Relaxed structures: Ta3B2

A uniaxial stress strained Ta3B2 along [100]. Positive strain is tensile. The atoms and the rest of the lattice relaxed, so that the only stress is the imposed one.

Ta3B2 (P4/mbm), +0.5% uniaxial strain along [100], relaxed in r2SCAN (VASP):
{"group": "Pbam", "cell": {"a": 6.184, "b": 6.219, "c": 3.288}, "sites": [["B", "4g", 0.1084, 0.6082, 0], ["Ta", "2a", 0, 0, 0], ["Ta", "4h", 0.1769, 0.3233, 0.5]]}

Ta3B2 (P4/mbm), +0.5% uniaxial strain along [100], relaxed in PBEsol (Quantum ESPRESSO):
{"group": "Pbam", "cell": {"a": 6.15, "b": 6.184, "c": 3.263}, "sites": [["B", "4g", 0.1087, 0.6084, 0], ["Ta", "2a", 0, 0, 0], ["Ta", "4h", 0.1774, 0.3228, 0.5]]}

Ta3B2 (P4/mbm), +1% uniaxial strain along [100], relaxed in r2SCAN (VASP):
{"group": "Pbam", "cell": {"a": 6.18, "b": 6.25, "c": 3.284}, "sites": [["B", "4g", 0.1086, 0.608, 0], ["Ta", "2a", 0, 0, 0], ["Ta", "4h", 0.177, 0.3234, 0.5]]}

Ta3B2 (P4/mbm), +1% uniaxial strain along [100], relaxed in PBEsol (Quantum ESPRESSO):
{"group": "Pbam", "cell": {"a": 6.145, "b": 6.215, "c": 3.259}, "sites": [["B", "4g", 0.1088, 0.6083, 0], ["Ta", "2a", 0, 0, 0], ["Ta", "4h", 0.1774, 0.323, 0.5]]}

Ta3B2 (P4/mbm), +1.5% uniaxial strain along [100], relaxed in r2SCAN (VASP):
{"group": "Pbam", "cell": {"a": 6.176, "b": 6.281, "c": 3.279}, "sites": [["B", "4g", 0.1087, 0.6079, 0], ["Ta", "2a", 0, 0, 0], ["Ta", "4h", 0.1771, 0.3236, 0.5]]}

Ta3B2 (P4/mbm), +1.5% uniaxial strain along [100], relaxed in PBEsol (Quantum ESPRESSO):
{"group": "Pbam", "cell": {"a": 6.141, "b": 6.246, "c": 3.254}, "sites": [["B", "4g", 0.1089, 0.6081, 0], ["Ta", "2a", 0, 0, 0], ["Ta", "4h", 0.1775, 0.3231, 0.5]]}

Ta3B2 (P4/mbm), +1.5% uniaxial strain along [100], other dimensions held, relaxed in r2SCAN (VASP):
{"group": "Pbam", "cell": {"a": 6.188, "b": 6.281, "c": 3.293}, "sites": [["B", "4g", 0.1087, 0.6079, 0], ["Ta", "2a", 0, 0, 0], ["Ta", "4h", 0.177, 0.3236, 0.5]]}

Ta3B2 (P4/mbm), +1.5% uniaxial strain along [100], other dimensions held, relaxed in PBEsol (Quantum ESPRESSO):
{"group": "Pbam", "cell": {"a": 6.154, "b": 6.246, "c": 3.268}, "sites": [["B", "4g", 0.1089, 0.6082, 0], ["Ta", "2a", 0, 0, 0], ["Ta", "4h", 0.1774, 0.3231, 0.5]]}
